Relaxed structures: LaNi3Cu2

In LaNi3Cu2, a fraction x of the La atoms was replaced by Lu. Every composition used one cell of 12 atoms with 2 of these sites, and the atoms and the lattice relaxed.

LaNi3Cu2 (P6/mmm), relaxed in N12 (VASP):
{"group": "P6/mmm", "cell": {"a": 5.049, "c": 3.907}, "sites": [["Cu", "2c", "1/3", "2/3", 0], ["La", "1a", 0, 0, 0], ["Ni", "3g", 0, 0.5, 0.5]]}

LaNi3Cu2 (P6/mmm), relaxed in HISS+SOC (our DFT code):
{"group": "P6/mmm", "cell": {"a": 5.065, "c": 3.938}, "sites": [["Cu", "2c", "1/3", "2/3", 0], ["La", "1a", 0, 0, 0], ["Ni", "3g", 0, 0.5, 0.5]]}

LaLuNi6Cu4 (P6/mmm), relaxed in PBEsol (our DFT code):
{"group": "P6/mmm", "cell": {"a": 4.922, "c": 7.811}, "sites": [["Cu", "2c", "1/3", "2/3", 0], ["Cu", "2d", "1/3", "2/3", 0.5], ["La", "1b", 0, 0, 0.5], ["Lu", "1a", 0, 0, 0], ["Ni", "6i", 0, 0.5, 0.2465]]}

LaLuNi6Cu4 (P6/mmm), relaxed in N12 (VASP):
{"group": "P6/mmm", "cell": {"a": 4.968, "c": 7.791}, "sites": [["Cu", "2c", "1/3", "2/3", 0], ["Cu", "2d", "1/3", "2/3", 0.5], ["La", "1b", 0, 0, 0.5], ["Lu", "1a", 0, 0, 0], ["Ni", "6i", 0, 0.5, 0.2465]]}

LaLuNi6Cu4 (P6/mmm), relaxed in HISS+SOC (our DFT code):
{"group": "P6/mmm", "cell": {"a": 4.985, "c": 7.834}, "sites": [["Cu", "2c", "1/3", "2/3", 0], ["Cu", "2d", "1/3", "2/3", 0.5], ["La", "1b", 0, 0, 0.5], ["Lu", "1a", 0, 0, 0], ["Ni", "6i", 0, 0.5, 0.2463]]}

LaLuNi6Cu4 (P6/mmm), relaxed in HSE06 (our DFT code):
{"group": "P6/mmm", "cell": {"a": 4.991, "c": 7.863}, "sites": [["Cu", "2c", "1/3", "2/3", 0], ["Cu", "2d", "1/3", "2/3", 0.5], ["La", "1b", 0, 0, 0.5], ["Lu", "1a", 0, 0, 0], ["Ni", "6i", 0, 0.5, 0.2464]]}

LuNi3Cu2 (P6/mmm), relaxed in r2SCAN (our DFT code):
{"group": "P6/mmm", "cell": {"a": 4.849, "c": 3.918}, "sites": [["Cu", "2c", "1/3", "2/3", 0], ["Lu", "1a", 0, 0, 0], ["Ni", "3g", 0, 0.5, 0.5]]}

LuNi3Cu2 (P6/mmm), relaxed in PBEsol (our DFT code):
{"group": "P6/mmm", "cell": {"a": 4.83, "c": 3.905}, "sites": [["Cu", "2c", "1/3", "2/3", 0], ["Lu", "1a", 0, 0, 0], ["Ni", "3g", 0, 0.5, 0.5]]}

LuNi3Cu2 (P6/mmm), relaxed in N12 (VASP):
{"group": "P6/mmm", "cell": {"a": 4.877, "c": 3.89}, "sites": [["Cu", "2c", "1/3", "2/3", 0], ["Lu", "1a", 0, 0, 0], ["Ni", "3g", 0, 0.5, 0.5]]}

LuNi3Cu2 (P6/mmm), relaxed in HISS+SOC (our DFT code):
{"group": "P6/mmm", "cell": {"a": 4.886, "c": 3.917}, "sites": [["Cu", "2c", "1/3", "2/3", 0], ["Lu", "1a", 0, 0, 0], ["Ni", "3g", 0, 0.5, 0.5]]}

LuNi3Cu2 (P6/mmm), relaxed in HSE06 (our DFT code):
{"group": "P6/mmm", "cell": {"a": 4.898, "c": 3.929}, "sites": [["Cu", "2c", "1/3", "2/3", 0], ["Lu", "1a", 0, 0, 0], ["Ni", "3g", 0, 0.5, 0.5]]}
